Na8S3O (Pm-3m)

This crystal was built from Na2O (Fm-3m) by replacing 75% of the O by S in an ordered pattern.

How was it computed?
PBEsol: plane-wave DFT (Quantum ESPRESSO), gave the structure
HSE06@PBE: hybrid DFT (GPAW), at the PBEsol geometry
PET-OMAD-S: machine-learned potential, relaxed for itself

Computing times, on virtual CPUs of a shared server
Method | k-points | One run
PBEsol (Quantum ESPRESSO) | 5×5×5 | 2.4 min on 1 CPU
r2SCAN+rVV10 (VASP) | 5×5×5 | not given
HSE06@PBE (GPAW) | 3×3×3 | not given
PET-OMAD-S | n/a | under 1 s on 1 CPU
One run is the wall time to compute the 12-atom cell from scratch, at fixed geometry with those k-points, plus any analysis of its bands, orbitals and charges, which differs between methods.

Where are the atoms?
The crystal is cubic (Pm-3m). Its primitive cell in extended XYZ format, in Å:
12
Lattice="-6.2838 0 0 0 0 6.2838 0 6.2838 0" pbc="T T T"
S 0 0 0
S 0 3.142 3.142
S -3.142 0 3.142
O -3.142 3.142 0
Na -4.63 1.654 1.488
Na -4.63 4.63 4.796
Na -1.654 4.63 1.488
Na -1.654 1.654 4.796
Na -1.654 4.63 4.796
Na -1.654 1.654 1.488
Na -4.63 1.654 4.796
Na -4.63 4.63 1.488

What does the calculation predict?
Property | Method and value
Band gap (eV) | PBEsol gives 2.05, HSE06@PBE gives 3.26
Volume per atom (Å³) | PBEsol gives 20.68, PET-OMAD-S gives 20.65
Bulk modulus (GPa) | PBEsol gives 32, PET-OMAD-S gives 31
Harmonic-mean electron mass (m_e) | PBEsol gives 0.292
Shear modulus (GPa) | PBEsol gives 18, PET-OMAD-S gives 17

In PBEsol the gap is direct in this ordered cell; the valence edge is mainly S p and O p; the conduction edge is mainly Na s and S s.

What is known of its stability?
At 0 K, PBEsol finds a vibration that is very soft or unstable. Its PBEsol energy of mixing from Na2O and Na2S in the Fm-3m structure is +46 meV/atom.